Ba3O (P63/mcm)

This crystal was built from Ba3N (P63/mcm) by replacing N by O.

r2SCAN: meta-GGA DFT, gave the structure
PBEsol: plane-wave DFT, relaxed for itself
SevenNet-0: machine-learned potential, relaxed for itself

Computing times, on virtual CPUs of a shared Intel Xeon (Granite Rapids) server
Method | k-points | One run
r2SCAN | 6×6×5 | 42 s on 1 CPU
PBEsol | 6×6×5 | 22 s on 1 CPU
r2SCAN (second run) | 6×6×5 | 60 s on 1 CPU
SevenNet-0 | n/a | under 1 s on 1 CPU
One run is the wall time to compute the 8-atom cell from scratch, at fixed geometry with those k-points, plus any analysis of its bands, orbitals and charges, which differs between methods.

The density of states is a broadened average over interpolated bands, and can be 20% or more from the value at the Fermi level itself.

The crystal is hexagonal (P63/mcm). Its primitive cell in JSON:
{"lattice_angstrom": [[7.636, 0.0, 0.0], [-3.818, 6.613, 0.0], [0.0, 0.0, 6.9112]], "species": ["O", "O", "Ba", "Ba", "Ba", "Ba", "Ba", "Ba"], "fractional": [[0.0, 0.0, 0.5], [0.0, 0.0, 0.0], [0.0, 0.719, 0.75], [0.0, 0.281, 0.25], [0.719, 0.719, 0.25], [0.719, 0.0, 0.75], [0.281, 0.281, 0.75], [0.281, 0.0, 0.25]]}

Formation energy (eV/atom): r2SCAN gives −1.286, PBEsol gives −1.215, SevenNet-0 gives −1.290
Volume per atom (Å³): r2SCAN gives 43.62, PBEsol gives 39.84, SevenNet-0 gives 49.94
Bulk modulus (GPa): r2SCAN gives 15, PBEsol gives 14
Density of states at E_F (states/eV per atom): r2SCAN gives 1.30, PBEsol gives 1.37
Shear modulus (GPa): r2SCAN gives 6, PBEsol gives 7
Debye temperature from elasticity (K): r2SCAN gives 116, PBEsol gives 123
Highest phonon at Γ (cm⁻¹): PBEsol gives 279, SevenNet-0 gives 265

It has no band gap in r2SCAN.

At 0 K, PBEsol finds no imaginary vibration at the zone centre, though SevenNet-0 finds a vibration that is very soft or unstable.